Relaxed structures: Ca4Mg3H14

One point defect at a time was put into Ca4Mg3H14: H vacancy (12-fold site); H vacancy (1-fold site); Ca-on-Mg antisite. The perfect cell has 63 atoms. Its lattice was held, and the atoms relaxed.

Ca4Mg3H14 (P-62m), relaxed in PBEsol:
{"group": "P-62m", "cell": {"a": 6.162, "c": 6.804}, "sites": [["Ca", "2d", "1/3", "2/3", 0.5], ["Ca", "2e", 0, 0, 0.2678], ["H", "2c", "1/3", "2/3", 0], ["H", "3f", 0, 0.2281, 0], ["H", "3g", 0, 0.2636, 0.5], ["H", "6i", 0, 0.6141, 0.2795], ["Mg", "3f", 0, 0.5642, 0]]}

A neutral H vacancy (12-fold site) in Ca4Mg3H14 (P-62m), 63-atom cell, spin-polarized, relaxed in PBEsol:
62
Lattice="3.0812 -5.3367 -6.8043 -6.1623 0 -6.8043 3.0812 5.3367 -6.8043" pbc="T T T"
Ca -0.007 0 -18.835
Mg -1.342 -2.331 -17.008
H 0.704 -1.219 -17.015
H -1.404 0 -17.018
Mg 2.688 0 -17.037
H 0.704 1.219 -17.015
Mg -1.342 2.331 -17.008
Ca 0 0 -15.194
H -1.217 -2.038 -15.108
H 2.386 0 -15.126
H -1.217 2.038 -15.108
H -2.294 -3.922 -13.614
Ca -0.05 -3.522 -13.612
H 0.805 -1.405 -13.61
H -1.624 0 -13.613
H 4.526 0 -13.597
H 0.805 1.405 -13.61
Ca -0.05 3.522 -13.612
H -2.294 3.922 -13.614
H -1.225 -2.045 -12.097
H -3.746 0 -12.066
H 2.364 0 -12.126
H -1.225 2.045 -12.097
Ca -0.012 0 -12.029
H -0.003 -3.56 -10.282
H 3.081 -1.783 -10.27
H 3.081 1.783 -10.27
H -0.003 3.56 -10.282
Mg 1.736 -3.017 -10.229
Mg -1.338 -2.321 -10.187
H 0.707 -1.222 -10.219
Mg -3.456 0 -10.153
H -1.393 0 -10.19
Mg 2.696 0 -10.232
H 0.707 1.222 -10.219
Mg -1.338 2.321 -10.187
Mg 1.736 3.017 -10.229
H -3.076 -1.781 -10.078
H -3.076 1.781 -10.078
Ca 0.058 0 -8.402
H 1.873 -3.267 -8.321
H -1.168 -2.028 -8.276
H 2.404 0 -8.325
H -1.168 2.028 -8.276
H 1.873 3.267 -8.321
H -3.778 0 -8.245
Ca -0.008 -3.538 -6.795
Ca 3.082 -1.772 -6.808
H 0.831 -1.389 -6.797
H 0.831 1.389 -6.797
Ca 3.082 1.772 -6.808
Ca -0.008 3.538 -6.795
H 1.912 -3.253 -5.298
H -1.196 -2.003 -5.336
H -3.769 0 -5.348
H -1.196 2.003 -5.336
H 1.912 3.253 -5.298
Ca 0.058 0 -5.199
H 0.712 -1.217 -3.383
H -1.398 0 -3.411
H 0.712 1.217 -3.383
Ca -0.023 0 -1.577

A neutral Ca-on-Mg antisite in Ca4Mg3H14 (P-62m), 63-atom cell, relaxed in PBEsol:
63
Lattice="3.0812 -5.3367 -6.8043 -6.1623 0 -6.8043 3.0812 5.3367 -6.8043" pbc="T T T"
Ca -0.035 0.006 -18.818
H 0.792 -1.207 -16.958
H 0.787 1.24 -16.965
Mg -1.356 -2.339 -16.907
H -1.408 -0.027 -16.926
Ca 2.813 0.026 -16.861
Mg -1.32 2.376 -16.928
Ca 0.038 0.008 -15.11
H -1.079 -2.042 -15.026
H -1.091 2.07 -15.043
H 2.277 -0.018 -14.789
H -2.43 -3.862 -13.696
Ca -3.032 -1.69 -13.661
H -1.619 0.031 -13.65
H -2.395 3.902 -13.666
Ca 3.081 -1.762 -13.555
H 4.543 0.002 -13.563
Ca 3.084 1.752 -13.565
Ca -0.038 -3.555 -13.482
H 0.811 -1.435 -13.462
H 0.816 1.444 -13.479
Ca -0.03 3.569 -13.49
H -1.336 -1.906 -12.154
H -1.331 1.953 -12.152
H -3.7 0.013 -12.088
Ca -0.015 0.018 -11.995
H 2.431 -0.025 -11.978
H 0.033 -3.455 -10.979
H 0.028 3.469 -10.89
Mg 1.741 -2.952 -10.36
Mg 1.754 2.993 -10.353
Mg -1.316 -2.301 -10.271
Mg -1.344 2.331 -10.26
H 0.696 -1.21 -10.204
H -1.392 0.037 -10.189
H 0.746 1.204 -10.203
H -3.036 -1.762 -10.089
Mg -3.46 0.009 -10.142
Mg 2.715 0.019 -10.099
H -3.076 1.792 -10.12
H 3.091 1.831 -9.821
H 3.042 -1.816 -9.674
H 1.301 -3.763 -8.702
H 1.499 3.561 -8.543
H -1.116 -2.138 -8.352
Ca -0.023 0.016 -8.39
H -1.131 2.146 -8.345
H -3.807 0.016 -8.234
H 2.335 0.042 -8.237
H 0.889 -1.457 -6.914
H 0.861 1.447 -6.868
Ca 3.102 1.758 -6.854
H -1.6 0.008 -6.74
H -0.917 -2.097 -5.367
H -3.93 0.003 -5.423
Ca 0.144 -0.008 -5.266
H -0.9 2.093 -5.342
H 1.855 -3.273 -5.205
H 1.825 3.295 -5.192
H -1.239 -0.122 -3.615
H 0.807 -1.184 -3.396
H 0.728 1.222 -3.389
Ca -0.064 -0.011 -1.64
